Hexagonal NbReB4 from first principles

The starting structure is that of WB2 (P6_3/mmc), with W replaced by equal parts of Nb and Re in one ordered arrangement.

We optimised the atoms and lattice with plane-wave LDA in Quantum ESPRESSO, keeping the symmetry. For comparison we relaxed it with the machine-learned potential SevenNet-l3i5 and PBE (VASP).

Computing times, on virtual CPUs of a shared server
Method | k-points | One run
LDA (Quantum ESPRESSO) | 13×13×2 | 2.2 min on 8 CPUs
PBE (VASP) | 13×13×2 | not given
r2SCAN+rVV10 (VASP) | 13×13×2 | not given
SevenNet-l3i5 | n/a | 1 s on 1 CPU
One run is the wall time to compute the 12-atom cell from scratch, at fixed geometry with those k-points, plus any analysis of its bands, orbitals and charges, which differs between methods.

The density of states is a broadened average over interpolated bands, and can be 20% or more from the value at the Fermi level itself.

data_NbReB4
_symmetry_space_group_name_H-M 'P-6m2'
_symmetry_Int_Tables_number 187
_cell_length_a 2.995
_cell_length_b 2.995
_cell_length_c 14.042
_cell_angle_alpha 90
_cell_angle_beta 90
_cell_angle_gamma 120
loop_
_atom_site_label
_atom_site_fract_x
_atom_site_fract_y
_atom_site_fract_z
B1 0.6667 0.3333 0.2769
B2 0 0 0.2353
B3 0.3333 0.6667 0
B4 0 0 0
B5 0.6667 0.3333 0.5
B6 0.3333 0.6667 0.5
Nb1 0.6667 0.3333 0.1182
Re1 0 0 0.3899

At 0 K, SevenNet-l3i5 finds it unstable, with imaginary vibration at the zone centre (down to 186i cm⁻¹).

Method | Formation energy (eV/atom) | Volume per atom (Å³) | Density of states within 0.4 eV of E_F (states/eV per atom)
LDA | −0.404 | 9.09 | 0.29
SevenNet-l3i5 | −0.333 | 9.50 | n/a
PBE | −0.370 | 9.44 | 0.30

It has no band gap in LDA, and the states at the Fermi level are mainly Re d and Nb d. All-electron WC in the program Elk has no result, as it failed a test of convergence.